Relaxed structures: C16H28CuN2O2

In C16H28CuN2O2, every Cu atom was replaced by Ag or Au. Each began in the structure of C16H28CuN2O2, and the atoms and the lattice relaxed within its symmetry.

C16H28CuN2O2 (C2/c), spin-polarized, relaxed in r2SCAN+D3(BJ):
{"group": "C2/c", "cell": {"a": 11.032, "b": 9.628, "c": 15.939, "beta": 96.04}, "sites": [["C", "8f", 0.0056, 0.3256, 0.077], ["C", "8f", 0.0559, 0.26, 0.5018], ["C", "8f", 0.1204, 0.3826, 0.0757], ["C", "8f", 0.1548, 0.3669, 0.835], ["C", "8f", 0.1798, 0.0462, 0.6628], ["C", "8f", 0.1872, 0.0049, 0.3783], ["C", "8f", 0.1915, 0.4505, 0.1429], ["C", "8f", 0.2339, 0.4522, 0.7817], ["Cu", "4e", 0, 0.4013, 0.25], ["H", "8f", 0.01, 0.284, 0.5572], ["H", "8f", 0.0579, 0.1474, 0.4941], ["H", "8f", 0.0939, 0.2989, 0.7954], ["H", "8f", 0.0998, 0.434, 0.8709], ["H", "8f", 0.1128, 0.0297, 0.8327], ["H", "8f", 0.1204, 0.017, 0.1189], ["H", "8f", 0.1225, 0.1082, 0.7002], ["H", "8f", 0.1502, 0.2952, 0.5122], ["H", "8f", 0.1594, 0.3775, 0.0164], ["H", "8f", 0.1696, 0.0313, 0.9405], ["H", "8f", 0.1843, 0.1182, 0.3779], ["H", "8f", 0.2115, 0.121, 0.2509], ["H", "8f", 0.2127, 0.3026, 0.879], ["H", "8f", 0.2321, 0.1167, 0.6271], ["N", "8f", 0.1561, 0.4675, 0.2183], ["O", "8f", 0.0558, 0.3227, 0.3589]]}

C16H28CuN2O2 (C2/c), spin-polarized, relaxed in rVV10:
{"group": "C2/c", "cell": {"a": 10.891, "b": 9.761, "c": 15.916, "beta": 95.94}, "sites": [["C", "8f", 0.0052, 0.3283, 0.0742], ["C", "8f", 0.0562, 0.262, 0.5052], ["C", "8f", 0.1216, 0.3867, 0.0728], ["C", "8f", 0.1602, 0.3632, 0.8341], ["C", "8f", 0.1743, 0.0452, 0.6639], ["C", "8f", 0.1815, 0.0071, 0.3818], ["C", "8f", 0.1945, 0.4545, 0.14], ["C", "8f", 0.2396, 0.4497, 0.7805], ["Cu", "4e", 0, 0.4037, 0.25], ["H", "8f", 0.0124, 0.2912, 0.5614], ["H", "8f", 0.0518, 0.1499, 0.499], ["H", "8f", 0.0997, 0.294, 0.7941], ["H", "8f", 0.1022, 0.4285, 0.8698], ["H", "8f", 0.1055, 0.0338, 0.8382], ["H", "8f", 0.114, 0.0157, 0.1185], ["H", "8f", 0.1152, 0.106, 0.7018], ["H", "8f", 0.1542, 0.2904, 0.5143], ["H", "8f", 0.1609, 0.3822, 0.0128], ["H", "8f", 0.1663, 0.0241, 0.946], ["H", "8f", 0.1749, 0.1194, 0.3777], ["H", "8f", 0.2034, 0.1217, 0.2523], ["H", "8f", 0.22, 0.3008, 0.8788], ["H", "8f", 0.2289, 0.1161, 0.6293], ["N", "8f", 0.159, 0.4719, 0.2164], ["O", "8f", 0.0579, 0.3241, 0.3609]]}

C16H28AgN2O2 (C2/c), relaxed in rVV10:
{"group": "C2/c", "cell": {"a": 10.926, "b": 9.891, "c": 15.777, "beta": 94.48}, "sites": [["Ag", "4e", 0, 0.4021, 0.25], ["C", "8f", 0.0009, 0.3257, 0.0581], ["C", "8f", 0.0599, 0.2678, 0.524], ["C", "8f", 0.1198, 0.3781, 0.0558], ["C", "8f", 0.1595, 0.0539, 0.6886], ["C", "8f", 0.1787, 0.0108, 0.9091], ["C", "8f", 0.1818, 0.3721, 0.8188], ["C", "8f", 0.1978, 0.4448, 0.1197], ["C", "8f", 0.2453, 0.0428, 0.2409], ["H", "8f", 0.0201, 0.3079, 0.5804], ["H", "8f", 0.0492, 0.1572, 0.5235], ["H", "8f", 0.0995, 0.1102, 0.7287], ["H", "8f", 0.1009, 0.0043, 0.1419], ["H", "8f", 0.1036, 0.0633, 0.8721], ["H", "8f", 0.1153, 0.3068, 0.7827], ["H", "8f", 0.1318, 0.438, 0.8603], ["H", "8f", 0.1571, 0.3717, 0.9941], ["H", "8f", 0.1587, 0.2893, 0.5282], ["H", "8f", 0.1632, 0.0982, 0.3997], ["H", "8f", 0.1725, 0.0346, 0.9764], ["H", "8f", 0.1895, 0.1125, 0.2764], ["H", "8f", 0.2137, 0.1265, 0.6544], ["H", "8f", 0.2447, 0.308, 0.8589], ["N", "8f", 0.1693, 0.4689, 0.1981], ["O", "8f", 0.0644, 0.3187, 0.3774]]}
